Relaxed structures: TiRu6Si5

One point defect at a time was put into TiRu6Si5: Si vacancy (site 1 of 3); Si vacancy (site 3 of 3); Ru vacancy (next to 6 Ru, 7 Si and 1 Ti). The perfect cell has 36 atoms. Its lattice was held, and the atoms relaxed.

TiRu6Si5 (C2/m), relaxed in r2SCAN:
{"group": "C2/m", "cell": {"a": 4.146, "b": 12.47, "c": 5.865, "beta": 90.0}, "sites": [["Ru", "4i", 0, 0.5, 0.2584], ["Ru", "8j", 0.0001, 0.1695, 0.2535], ["Si", "2c", 0, 0, 0.5], ["Si", "4g", 0, 0.336, 0], ["Si", "4h", 0, 0.3331, 0.5], ["Ti", "2a", 0, 0, 0]]}

TiRu6Si5 (C2/m), relaxed in PBEsol:
{"group": "C2/m", "cell": {"a": 4.139, "b": 12.442, "c": 5.855, "beta": 90.0}, "sites": [["Ru", "4i", 0.0001, 0.5, 0.2583], ["Ru", "8j", 0.0002, 0.1694, 0.2533], ["Si", "2c", 0, 0, 0.5], ["Si", "4g", 0, 0.3363, 0], ["Si", "4h", 0, 0.3331, 0.5], ["Ti", "2a", 0, 0, 0]]}

A neutral Si vacancy (site 1 of 3) in TiRu6Si5 (C2/m), 36-atom cell, relaxed in r2SCAN:
{"group": "C2/m", "cell": {"a": 12.438, "b": 12.47, "c": 7.182, "beta": 125.26}, "sites": [["Ru", "4i", 0.0792, 0, 0.738], ["Ru", "4i", 0.0858, 0.5, 0.2597], ["Ru", "4i", 0.2479, 0.5, 0.7445], ["Ru", "8j", 0.0851, 0.3254, 0.7542], ["Ru", "8j", 0.0862, 0.1706, 0.2529], ["Ru", "8j", 0.2479, 0.1687, 0.7397], ["Si", "4g", 0, 0.3371, 0], ["Si", "4h", 0, 0.1665, 0.5], ["Si", "4i", 0.1677, 0, 0.4981], ["Si", "8j", 0.1619, 0.338, 0.5015], ["Si", "8j", "1/6", 0.1639, 0.9983], ["Ti", "2a", 0, 0, 0], ["Ti", "4i", 0.1639, 0.5, 0.999]]}

A neutral Si vacancy (site 1 of 3) in TiRu6Si5 (C2/m), 36-atom cell, relaxed in PBEsol:
{"group": "C2/m", "cell": {"a": 12.416, "b": 12.442, "c": 7.17, "beta": 125.25}, "sites": [["Ru", "4i", 0.0791, 0, 0.738], ["Ru", "4i", 0.0855, 0.5, 0.2602], ["Ru", "4i", 0.2474, 0.5, 0.7441], ["Ru", "8j", 0.0851, 0.3256, 0.7543], ["Ru", "8j", 0.0862, 0.1707, 0.2527], ["Ru", "8j", 0.2479, 0.1685, 0.7396], ["Si", "4g", 0, 0.3375, 0], ["Si", "4h", 0, 0.1665, 0.5], ["Si", "4i", 0.1678, 0, 0.4981], ["Si", "8j", 0.1618, 0.3379, 0.5015], ["Si", "8j", 0.1666, 0.1634, 0.9983], ["Ti", "2a", 0, 0, 0], ["Ti", "4i", 0.1637, 0.5, 0.9987]]}

A neutral Si vacancy (site 3 of 3) in TiRu6Si5 (C2/m), 36-atom cell, relaxed in r2SCAN:
35
Lattice="-4.1461 0 5.8647 6.2192 -6.235 0 6.2192 6.235 0" pbc="T T T"
Si 10.365 -2.043 0
Ti 4.146 -0.004 0
Ti 8.286 0.021 0.014
Si 2.073 2.016 0.025
Si 10.365 2.042 0
Si 2.095 -2.026 0.07
Ru 6.161 4.096 1.433
Ru 6.221 -4.138 1.517
Ru 4.219 -2.127 1.464
Ru 8.263 -2.116 1.501
Ru 2.073 0.027 1.502
Ru 6.214 0.026 1.547
Ru 10.364 0.003 1.527
Ru 4.124 2.121 1.489
Ru 8.297 2.122 1.459
Si 4.091 -4.107 2.938
Si 6.217 -2.073 2.939
Si 0.057 -0.085 2.922
Si 4.089 -0.085 2.943
Si 8.292 0.025 2.932
Si 2.073 2.068 2.932
Si 6.275 2.128 2.926
Si 4.149 4.162 2.926
Ru -2.068 0.026 4.318
Ru 6.22 0.003 4.337
Ru 4.144 2.097 4.348
Ru 2.068 -4.113 4.405
Ru -0.073 -2.127 4.4
Ru 4.205 -2.139 4.431
Ru 2.073 0.027 4.363
Ru 0.023 2.121 4.376
Ru 2.102 4.119 4.364
Si 2.051 -2.026 5.795
Si 2.073 2.016 5.84
Ti 2.079 -6.214 5.85

A neutral Si vacancy (site 3 of 3) in TiRu6Si5 (C2/m), 36-atom cell, relaxed in PBEsol:
35
Lattice="-4.1386 0 5.8553 6.2078 -6.221 0 6.2078 6.221 0" pbc="T T T"
Si 10.346 -2.033 0
Ti 4.139 -0.005 0
Ti 8.271 0.022 0.016
Si 2.069 2.007 0.024
Si 10.346 2.033 0
Si 2.09 -2.017 0.07
Ru 6.151 4.088 1.432
Ru 6.21 -4.129 1.514
Ru 4.21 -2.122 1.462
Ru 8.248 -2.113 1.496
Ru 2.07 0.022 1.502
Ru 6.202 0.026 1.545
Ru 10.346 0.005 1.526
Ru 4.117 2.115 1.487
Ru 8.282 2.123 1.458
Si 4.084 -4.097 2.934
Si 6.206 -2.069 2.933
Si 0.057 -0.085 2.917
Si 4.082 -0.085 2.938
Si 8.277 0.025 2.928
Si 2.069 2.062 2.928
Si 6.262 2.124 2.921
Si 4.14 4.152 2.922
Ru -2.064 0.026 4.31
Ru 6.209 0.005 4.33
Ru 4.136 2.092 4.342
Ru 2.064 -4.098 4.397
Ru -0.071 -2.122 4.394
Ru 4.195 -2.133 4.424
Ru 2.069 0.022 4.354
Ru 0.022 2.115 4.369
Ru 2.098 4.108 4.359
Ti 2.076 -6.199 5.839
Si 2.049 -2.017 5.785
Si 2.069 2.007 5.831

A neutral Ru vacancy (next to 6 Ru, 7 Si and 1 Ti) in TiRu6Si5 (C2/m), 36-atom cell, relaxed in r2SCAN:
35
Lattice="-4.1461 0 5.8647 6.2192 -6.235 0 6.2192 6.235 0" pbc="T T T"
Ti 6.218 -6.226 0
Si 2.077 -2.092 0.027
Si 2.082 2.049 0.018
Si 6.293 2.048 0.037
Ti 8.292 0.083 0.063
Si 10.266 2.054 0.076
Ru 6.211 -4.106 1.493
Ru 4.121 -2.131 1.505
Ru 8.293 -2.126 1.494
Ru 2.075 0.005 1.516
Ru 6.215 -0.007 1.523
Ru 10.366 -0.003 1.525
Ru 4.158 2.13 1.466
Ru 6.243 4.108 1.496
Si 2.068 -2.199 2.841
Si 4.04 -4.156 2.886
Si 0.006 -0.003 2.944
Si 4.143 -0.008 2.942
Si 8.288 0.101 2.9
Si 2.072 2.072 2.924
Si 6.336 2.075 2.857
Si 4.143 4.156 2.939
Si 6.229 -2.07 2.953
Ru -2.077 0.007 4.346
Ru 2.07 -0.033 4.331
Ru 6.225 0.002 4.345
Ru 2.066 -4.094 4.389
Ru -0.024 -2.133 4.384
Ru 4.161 -2.104 4.406
Ru 0.01 2.116 4.369
Ru 4.145 2.097 4.357
Ru 2.085 4.12 4.379
Si 6.208 -2.041 5.848
Si 2.081 -2.041 5.854
Ti -0.001 -0.001 5.852

A neutral Ru vacancy (next to 6 Ru, 7 Si and 1 Ti) in TiRu6Si5 (C2/m), 36-atom cell, relaxed in PBEsol:
35
Lattice="-4.1386 0 5.8553 6.2078 -6.221 0 6.2078 6.221 0" pbc="T T T"
Si 2.073 -2.085 0.027
Si 2.078 2.038 0.016
Si 6.282 2.039 0.037
Ti 8.277 0.088 0.066
Si 10.247 2.045 0.074
Ru 6.201 -4.1 1.49
Ru 4.118 -2.125 1.5
Ru 8.279 -2.118 1.489
Ru 2.071 -0.001 1.513
Ru 6.202 -0.008 1.52
Ru 10.349 -0.004 1.521
Ru 4.15 2.121 1.465
Ru 6.227 4.101 1.492
Si 2.065 -2.191 2.838
Si 4.038 -4.147 2.884
Si 6.217 -2.065 2.947
Si 0.007 -0.004 2.938
Si 4.135 -0.008 2.936
Si 8.274 0.098 2.894
Si 2.068 2.067 2.919
Si 6.321 2.07 2.855
Si 4.135 4.146 2.933
Ru -2.073 0.003 4.339
Ru 2.067 -0.026 4.327
Ru 6.213 0.005 4.338
Ru 2.065 -4.088 4.384
Ru -0.018 -2.129 4.378
Ru 4.15 -2.092 4.4
Ru 0.004 2.111 4.364
Ru 4.139 2.094 4.35
Ru 2.078 4.111 4.374
Si 2.077 -2.031 5.844
Si 6.197 -2.032 5.839
Ti -0.002 -0.001 5.84
Ti 2.068 -6.213 5.853
